Relaxed structures: La2Pt3Ga4Al

In La2Pt3Ga4Al, one La atom in 8 was replaced by Ba or Hf. All runs used one cell of 40 atoms, in which the atoms and the lattice relaxed.

La2Pt3Ga4Al (P-4m2), relaxed in r2SCAN:
{"group": "P-4m2", "cell": {"a": 4.279, "c": 10.742}, "sites": [["Al", "1b", 0.5, 0.5, 0], ["Ga", "1c", 0.5, 0.5, 0.5], ["Ga", "1d", 0, 0, 0.5], ["Ga", "2g", 0, 0.5, 0.8625], ["La", "2g", 0, 0.5, 0.2549], ["Pt", "1a", 0, 0, 0], ["Pt", "2g", 0, 0.5, 0.6286]]}

La2Pt3Ga4Al (P-4m2), relaxed in PBEsol:
{"group": "P-4m2", "cell": {"a": 4.235, "c": 10.731}, "sites": [["Al", "1b", 0.5, 0.5, 0], ["Ga", "1c", 0.5, 0.5, 0.5], ["Ga", "1d", 0, 0, 0.5], ["Ga", "2g", 0, 0.5, 0.8618], ["La", "2g", 0, 0.5, 0.2555], ["Pt", "1a", 0, 0, 0], ["Pt", "2g", 0, 0.5, 0.6299]]}

La2Pt3Ga4Al (P-4m2), relaxed in HSE06:
{"group": "P-4m2", "cell": {"a": 4.286, "c": 10.73}, "sites": [["Al", "1b", 0.5, 0.5, 0], ["Ga", "1c", 0.5, 0.5, 0.5], ["Ga", "1d", 0, 0, 0.5], ["Ga", "2g", 0, 0.5, 0.8616], ["La", "2g", 0, 0.5, 0.2548], ["Pt", "1a", 0, 0, 0], ["Pt", "2g", 0, 0.5, 0.6279]]}

Ba substituting for La in La2Pt3Ga4Al (P-4m2), 1 in 8, relaxed in r2SCAN:
40
Lattice="0 8.6603 0 -8.6318 0 0 4.3159 4.3301 10.6578" pbc="T T T"
Ga -6.442 4.357 1.442
Ga -2.19 4.357 1.442
Ga -6.442 8.634 1.442
Ga -2.19 8.634 1.442
Ba 0 2.165 2.555
La -4.316 6.495 2.58
La 0 6.495 2.834
La -4.316 2.165 2.871
Pt -6.441 4.361 3.982
Pt -2.191 4.361 3.982
Pt -6.441 8.629 3.982
Pt -2.191 8.629 3.982
Ga 0 4.239 5.327
Ga 0 8.752 5.327
Ga -2.058 10.825 5.338
Ga 2.058 10.825 5.338
Ga -4.316 4.434 5.37
Ga -6.363 6.495 5.368
Ga -2.268 6.495 5.368
Ga -4.316 8.557 5.37
Pt 0 6.495 6.485
Pt -4.316 10.825 6.494
Pt -4.316 6.495 6.909
Pt 0 10.825 6.873
La -2.152 4.328 7.95
La 2.152 4.328 7.95
La -2.152 8.663 7.95
La 2.152 8.663 7.95
Ga 0 6.495 8.93
Ga -4.316 10.825 8.937
Ga 0 10.825 9.421
Ga -4.316 6.495 9.455
Pt 0 4.513 10.638
Al -1.856 6.495 10.643
Al 1.856 6.495 10.643
Pt 0 8.477 10.638
Pt -4.316 8.902 10.642
Al -2.409 10.825 10.647
Al 2.409 10.825 10.647
Pt -4.316 12.748 10.642

Ba substituting for La in La2Pt3Ga4Al (P-4m2), 1 in 8, relaxed in PBEsol:
40
Lattice="0 8.5631 0 -8.5457 0 0 4.2729 4.2816 10.6404" pbc="T T T"
Ga -6.38 4.306 1.45
Ga -2.166 4.306 1.45
Ga -6.38 8.538 1.45
Ga -2.166 8.538 1.45
Ba 0 2.141 2.563
La -4.273 6.422 2.597
La 0 6.422 2.826
La -4.273 2.141 2.861
Pt -6.374 4.315 3.962
Pt -2.172 4.315 3.962
Pt -6.374 8.53 3.962
Pt -2.172 8.53 3.962
Ga -2.046 2.141 5.322
Ga 2.046 2.141 5.322
Ga 0 4.197 5.312
Ga 0 8.648 5.312
Ga -4.273 4.381 5.365
Ga -6.304 6.422 5.363
Ga -2.242 6.422 5.363
Ga -4.273 8.464 5.365
Pt 0 6.422 6.497
Pt -4.273 10.704 6.508
Pt -4.273 6.422 6.913
Pt 0 10.704 6.857
La -2.13 4.278 7.926
La 2.13 4.278 7.926
La -2.13 8.567 7.926
La 2.13 8.567 7.926
Ga 0 6.422 8.93
Ga -4.273 10.704 8.939
Ga -4.273 6.422 9.431
Ga 0 10.704 9.376
Pt 0 4.439 10.617
Al -1.864 6.422 10.627
Al 1.864 6.422 10.627
Pt 0 8.406 10.617
Pt -4.273 8.779 10.627
Al -2.353 10.704 10.625
Al 2.353 10.704 10.625
Pt -4.273 12.629 10.627

Ba substituting for La in La2Pt3Ga4Al (P-4m2), 1 in 8, relaxed in HSE06:
40
Lattice="0 8.7 0 -8.6445 0 0 4.3223 4.35 10.6219" pbc="T T T"
Ga -6.451 4.378 1.443
Ga -2.194 4.378 1.443
Ga -6.451 8.672 1.443
Ga -2.194 8.672 1.443
Ba 0 2.175 2.525
La -4.322 6.525 2.561
La 0 6.525 2.84
La -4.322 2.175 2.874
Pt -6.454 4.377 3.977
Pt -2.19 4.377 3.977
Pt -6.454 8.673 3.977
Pt -2.19 8.673 3.977
Ga 0 4.244 5.316
Ga -6.363 6.525 5.348
Ga -2.282 6.525 5.348
Ga 0 8.806 5.316
Ga -2.044 10.875 5.325
Ga 2.044 10.875 5.325
Ga -4.322 4.463 5.353
Ga -4.322 8.587 5.353
Pt 0 6.525 6.428
Pt -4.322 10.875 6.435
Pt -4.322 6.525 6.888
Pt 0 10.875 6.878
La -2.156 4.348 7.926
La 2.156 4.348 7.926
La -2.156 8.702 7.926
La 2.156 8.702 7.926
Ga 0 6.525 8.868
Ga -4.322 10.875 8.874
Ga -4.322 6.525 9.424
Ga 0 10.875 9.416
Pt 0 4.549 10.604
Al -1.836 6.525 10.602
Al 1.836 6.525 10.602
Pt 0 8.501 10.604
Pt -4.322 8.953 10.601
Al -2.444 10.875 10.614
Al 2.444 10.875 10.614
Pt -4.322 12.797 10.601

Hf substituting for La in La2Pt3Ga4Al (P-4m2), 1 in 8, relaxed in r2SCAN:
40
Lattice="0 8.4104 0 -8.4635 0 0 4.2317 4.2052 10.8466" pbc="T T T"
Pt 0 4.223 0.006
Al -6.588 6.308 0.043
Al -1.875 6.308 0.043
Pt 0 8.393 0.006
Pt -4.232 0.212 0.081
Pt -4.232 3.994 0.081
Ga -6.414 4.156 1.519
Ga -2.05 4.156 1.519
Ga -6.414 8.46 1.519
Ga -2.05 8.46 1.519
Hf 0 2.103 2.596
La -4.232 6.308 2.607
La -4.232 2.103 2.834
La 0 6.308 2.867
Pt -6.436 4.114 3.987
Pt -2.028 4.114 3.987
Pt -6.436 8.502 3.987
Pt -2.028 8.502 3.987
Ga -4.232 4.279 5.332
Ga -6.278 6.308 5.349
Ga -2.186 6.308 5.349
Ga -4.232 8.337 5.332
Ga 0 4.071 5.47
Ga 0 8.545 5.47
Ga -1.983 10.513 5.489
Ga 1.983 10.513 5.489
Pt 0 6.308 6.668
Pt -4.232 10.513 6.668
Pt -4.232 6.308 6.878
Pt 0 10.513 7.137
La -2.117 4.199 8.08
La 2.117 4.199 8.08
La -2.117 8.416 8.08
La 2.117 8.416 8.08
Ga 0 6.308 9.197
Ga -4.232 10.513 9.199
Ga -4.232 6.308 9.381
Ga 0 10.513 9.676
Al -2.052 6.308 10.823
Al 2.052 6.308 10.823

Hf substituting for La in La2Pt3Ga4Al (P-4m2), 1 in 8, relaxed in PBEsol:
40
Lattice="0 8.3127 0 -8.3607 0 0 4.1803 4.1563 10.8748" pbc="T T T"
Al -6.476 6.234 0.046
Al -1.885 6.234 0.046
Pt -4.18 0.182 0.081
Pt -4.18 3.974 0.081
Ga -6.335 4.11 1.525
Ga -2.026 4.11 1.525
Ga -6.335 8.359 1.525
Ga -2.026 8.359 1.525
Hf 0 2.078 2.68
La -4.18 6.235 2.651
La -4.18 2.078 2.831
La 0 6.235 2.858
Pt -6.371 4.053 3.978
Pt -1.989 4.053 3.978
Pt -6.371 8.416 3.978
Pt -1.989 8.416 3.978
Ga -4.18 4.211 5.333
Ga -6.221 6.235 5.349
Ga -2.14 6.235 5.349
Ga -4.18 8.258 5.333
Ga 0 4.04 5.503
Ga 0 8.429 5.503
Ga -1.973 10.391 5.515
Ga 1.973 10.391 5.515
Pt 0 6.235 6.734
Pt -4.18 10.391 6.729
Pt -4.18 6.235 6.877
Pt 0 10.391 7.16
La -2.093 4.152 8.093
La 2.093 4.152 8.093
La -2.093 8.317 8.093
La 2.093 8.317 8.093
Ga 0 6.234 9.243
Ga -4.18 10.391 9.242
Ga -4.18 6.235 9.36
Ga 0 10.391 9.67
Al -2.06 6.235 10.844
Al 2.06 6.235 10.844
Pt -4.18 4.16 10.866
Pt -4.18 8.309 10.866

Hf substituting for La in La2Pt3Ga4Al (P-4m2), 1 in 8, relaxed in HSE06:
40
Lattice="0 8.3991 0 -8.5186 0 0 4.2593 4.1995 10.8182" pbc="T T T"
Pt 0 4.228 0.017
Al -6.65 6.299 0.039
Al -1.869 6.299 0.039
Pt 0 8.37 0.017
Pt -4.259 0.228 0.079
Pt -4.259 3.972 0.079
Ga -6.453 4.149 1.52
Ga -2.066 4.149 1.52
Ga -6.453 8.45 1.52
Ga -2.066 8.45 1.52
Hf 0 2.1 2.618
La -4.259 6.299 2.586
La -4.259 2.1 2.828
La 0 6.299 2.863
Pt -6.467 4.109 3.987
Pt -2.051 4.109 3.987
Pt -6.467 8.49 3.987
Pt -2.051 8.49 3.987
Ga -4.259 4.285 5.317
Ga -6.311 6.299 5.341
Ga -2.207 6.299 5.341
Ga -4.259 8.313 5.317
Ga 0 4.057 5.442
Ga 0 8.542 5.442
Ga -1.994 10.499 5.487
Ga 1.994 10.499 5.487
Pt 0 6.299 6.622
Pt -4.259 10.499 6.632
Pt -4.259 6.299 6.871
Pt 0 10.499 7.118
La -2.13 4.192 8.06
La 2.13 4.192 8.06
La -2.13 8.407 8.06
La 2.13 8.407 8.06
Ga 0 6.299 9.141
Ga -4.259 10.499 9.154
Ga -4.259 6.299 9.366
Ga 0 10.499 9.655
Al -2.047 6.299 10.78
Al 2.047 6.299 10.78
